Relaxed structures: Cu3TaSe4

One point defect at a time was put into Cu3TaSe4: Se vacancy; Cu vacancy; Ta vacancy. The perfect cell has 32 atoms. Its lattice was held, and the atoms relaxed.

Cu3TaSe4 (P-43m), relaxed in r2SCAN (VASP):
{"group": "P-43m", "cell": {"a": 5.669}, "sites": [["Cu", "3d", 0, 0, 0.5], ["Se", "4e", 0.2489, 0.2489, 0.7511], ["Ta", "1a", 0, 0, 0]]}

A neutral Se vacancy in Cu3TaSe4 (P-43m), 32-atom cell, relaxed in r2SCAN (VASP):
{"group": "R3m", "cell": {"a": 16.034, "c": 9.819}, "sites": [["Cu", "9b", 0.0856, 0.1712, 0.1671], ["Cu", "9b", 0.1388, 0.0694, 0.8226], ["Cu", "18c", 0.0036, 0.2557, 0.5017], ["Se", "9b", 0.0866, 0.1733, 0.4162], ["Se", "9b", 0.1665, 0.0833, 0.0808], ["Se", "9b", 0.1683, 0.3365, 0.0852], ["Se", "18c", 0.0016, 0.2436, 0.7508], ["Ta", "3a", 0, 0, 0.015], ["Ta", "9b", 0.1697, 0.3394, 0.334]]}

A neutral Cu vacancy in Cu3TaSe4 (P-43m), 32-atom cell, relaxed in r2SCAN (VASP):
{"group": "I-42m", "cell": {"a": 11.338, "c": 11.338}, "sites": [["Cu", "2b", 0, 0, 0.5], ["Cu", "4c", 0, 0.5, 0], ["Cu", "16j", 0.0041, 0.2494, 0.2514], ["Se", "8i", 0.1239, 0.1239, 0.6264], ["Se", "8i", 0.1246, 0.1246, 0.1276], ["Se", "16j", 0.1221, 0.3739, 0.8743], ["Ta", "4d", 0, 0.5, 0.25], ["Ta", "4e", 0, 0, 0.2467]]}

A neutral Cu vacancy in Cu3TaSe4 (P-43m), 32-atom cell, relaxed in PBE (VASP):
{"group": "I-42m", "cell": {"a": 11.475, "c": 11.475}, "sites": [["Cu", "2b", 0, 0, 0.5], ["Cu", "4c", 0, 0.5, 0], ["Cu", "16j", 0.0039, 0.2494, 0.2519], ["Se", "8i", 0.1235, 0.1235, 0.1294], ["Se", "8i", 0.1237, 0.1237, 0.626], ["Se", "16j", 0.1212, 0.3744, 0.8737], ["Ta", "4d", 0, 0.5, 0.25], ["Ta", "4e", 0, 0, 0.2488]]}

A neutral Ta vacancy in Cu3TaSe4 (P-43m), 32-atom cell, spin-polarized, relaxed in r2SCAN (VASP):
{"group": "I-43m", "cell": {"a": 11.338}, "sites": [["Cu", "12d", 0, 0.25, 0.5], ["Cu", "12e", 0, 0, 0.2382], ["Se", "8c", 0.1171, 0.1171, 0.8829], ["Se", "24g", 0.1235, 0.1235, 0.3743], ["Ta", "6b", 0, 0, 0.5]]}

A neutral Ta vacancy in Cu3TaSe4 (P-43m), 32-atom cell, spin-polarized, relaxed in PBE (VASP):
{"group": "I-43m", "cell": {"a": 11.475}, "sites": [["Cu", "12d", 0, 0.25, 0.5], ["Cu", "12e", 0, 0, 0.2391], ["Se", "8c", 0.1163, 0.1163, 0.8837], ["Se", "24g", 0.1229, 0.1229, 0.375], ["Ta", "6b", 0, 0, 0.5]]}
